Computed properties of Ca8PtIn2 (C2/m)

The starting structure is a calculated one from the Alexandria database (agm003527085).

Method
The geometry is from r2SCAN (our DFT code, 500 eV cutoff) under symmetry constraints. Single-point runs followed with the hybrid HSE06 (our DFT code). Values from PBEsol (our DFT code) and the machine-learned potential SevenNet-0 follow a separate relaxation.

Computing times, on virtual CPUs of a shared AMD EPYC server
Method | k-points | One run
r2SCAN (our DFT code) | 7×7×5 | 82 s on 2 CPUs
r2SCAN (VASP) | 7×7×5 | not given
PBEsol (our DFT code) | 7×7×5 | 96 s on 1 CPU
r2SCAN+SOC (our DFT code) | 7×7×5 | 79 s on 8 CPUs
OFR2 (VASP) | 7×7×5 | not given
HSE06 (our DFT code) | 7×7×5 | 61 s on 16 CPUs
SevenNet-0 | n/a | under 1 s on 1 CPU
One run is the wall time to compute the 11-atom cell from scratch, at fixed geometry with those k-points, plus any analysis of its bands, orbitals and charges, which differs between methods.

HSE06 tends to make a metal's bands too wide and its moments too large, so a GGA is often nearer to measurement. The density of states is a broadened average over interpolated bands, and can be 20% or more from the value at the Fermi level itself.

Structure
{"space_group": "C2/m (No. 12)", "abc_angstrom": [18.709, 5.427, 7.212], "angles": [90, 108.64, 90], "sites": [["Ca", "4i", 0.0949, 0, 0.4195], ["Ca", "4i", 0.8506, 0, 0.0497], ["Ca", "4i", 0.7083, 0, 0.2889], ["Ca", "4i", 0.4788, 0, 0.2076], ["In", "4i", 0.3197, 0, 0.2929], ["Pt", "2a", 0, 0, 0]]}

Stability
At 0 K, PBEsol finds no imaginary vibration at the zone centre.

Properties
Property | Method and value
Formation energy (eV/atom) | r2SCAN gives −0.469, PBEsol gives −0.409, SevenNet-0 gives −0.417
Volume per atom (Å³) | r2SCAN gives 31.54, PBEsol gives 30.40, SevenNet-0 gives 31.93
Bulk modulus (GPa) | PBEsol gives 30, SevenNet-0 gives 24
Density of states within 0.4 eV of E_F (states/eV per atom) | r2SCAN gives 0.69, HSE06 gives 0.58, PBEsol gives 0.75
Shear modulus (GPa) | PBEsol gives 15, SevenNet-0 gives 9
Debye temperature from elasticity (K) | PBEsol gives 215, SevenNet-0 gives 166
Highest phonon at Γ (cm⁻¹) | PBEsol gives 203, SevenNet-0 gives 182

It has no band gap in r2SCAN. It has none in HSE06 either.